Sc2MgGeO5 (P3m1)

Sc2MgGeO5 was modelled from Sc2ZnGeO5 (P3m1; itself made from Ge2Sb2Te5 by substitution) by replacing Zn by Mg.

Method
We optimised the atoms and lattice with plane-wave r2SCAN+rVV10 in VASP, keeping the symmetry. We then ran the hybrid HSE06 (VASP) on the result. For comparison we relaxed it with rev-vdW-DF2 (VASP).

Computing times, on virtual CPUs of a shared Intel Xeon server
Method | k-points | One run
r2SCAN+rVV10 (VASP) | 11×11×3 | 4.6 min on 4 CPUs
rev-vdW-DF2 (VASP) | 11×11×3 | 2.6 min on 1 CPU
revTPSS (VASP) | 11×11×3 | 7.1 min on 4 CPUs
HSE06 (VASP) | 6×6×1 | 5.3 min on 8 CPUs
RPA@r2SCAN (VASP) | n/a | 58 min on 16 CPUs
HSE06+BSE (VASP) | 9×9×2 | 16 min on 16 CPUs
One run is the wall time to compute the 9-atom cell from scratch, at fixed geometry with those k-points, plus any analysis of its bands, orbitals and charges, which differs between methods. The time of a method with +BSE in its name includes its semilocal bands and screening, but not the run whose gap it borrows. The RPA's time for a cell covers about twenty starts of its program, on the primitive cell and several k-meshes, which count as one run.

A machine-learned potential finds that this structure, once disturbed, distorts and gains at least 87 meV per atom. Optical values are for the mean permittivity over polarisations, from direct transitions, broadened by 0.1 eV or more, and lack excitons, local fields and phonons. They have a k-mesh of their own (16×16×4), which can leave them a few per cent off. For HSE06 they come from the transitions of r2SCAN+rVV10, all moved by the difference between the direct gaps, which can jump by a few tenths of an eV where that gap changes its k-point or its bands. The onset of absorption is not the band gap. In tests on known crystals, it was typically 23% too low in PBEsol and 8% too low in r2SCAN, but 9% too high with the hybrid HSE06. In tests on transparent crystals, the index at 589 nm was typically 11% too high in PBEsol and 6% too high in r2SCAN, and 3 or 4% off with the hybrid HSE06.

Structure
The crystal is trigonal (P3m1). Its primitive cell in fractional coordinates:
a, b, c = 3.183, 3.183, 12.338 Å; α, β, γ = 90°, 90°, 120°
O 0 0 0.0218
O 0.6667 0.3333 0.7801
O 0.3333 0.6667 0.2064
O 0.3333 0.6667 0.6047
O 0.6667 0.3333 0.3847
Sc 0 0 0.6665
Sc 0 0 0.3233
Mg 0.6667 0.3333 0.1125
Ge 0.3333 0.6667 0.8999

Stability
The RPA's numerical error is about 5 meV per atom in a crystal with a clear gap and 15 in one without, or at times three times that, so it doesn't resolve smaller differences. In RPA@r2SCAN (VASP), at the r2SCAN+rVV10 geometry, this crystal's formation energy from the elements is −2.767 eV/atom.

Properties
Property | Method and value
Band gap (eV) | r2SCAN+rVV10 gives 2.45, HSE06 gives 3.13, rev-vdW-DF2 gives 2.21
Formation energy (eV/atom) | r2SCAN+rVV10 gives −2.845, rev-vdW-DF2 gives −2.799
Volume per atom (Å³) | r2SCAN+rVV10 gives 12.03, rev-vdW-DF2 gives 12.23
Onset of strong absorption (10 per μm), in eV | r2SCAN+rVV10 gives 2.94, HSE06 gives 3.61, rev-vdW-DF2 gives 2.75
Reflectance at 589 nm (%) | r2SCAN+rVV10 gives 17.2, HSE06 gives 15.1, rev-vdW-DF2 gives 19.4

In r2SCAN+rVV10 the gap is indirect; the valence edge is mainly O p; the conduction edge is mainly Ge p and O p. Excitons were added by the Bethe-Salpeter equation (HSE06+BSE, in VASP), on r2SCAN bands moved rigidly to the gap of HSE06. In tests, such excitons' binding energies lay 10 to 90% above those of published calculations. The ions are held still. In a polar crystal their screening weakens the real binding, at times severalfold if it is well under 1 eV. The equation's k-mesh and limited bands can put its refractive index 5% off, or 10% near the absorption edge. HSE06's gap is often 1 to 3 eV too narrow in a wide-gap crystal, and about 1 eV in a thin film, which puts the excitons too low by as much, and an index up to 15% too high. In HSE06+BSE, the lowest direct exciton's binding energy is 0.62 eV, the lowest bright exciton's energy is 2.87 eV, the onset of strong absorption is 2.72 eV and the mean refractive index at 589 nm is 2.44. The binding energy counts from the smallest direct gap, and that exciton is bright.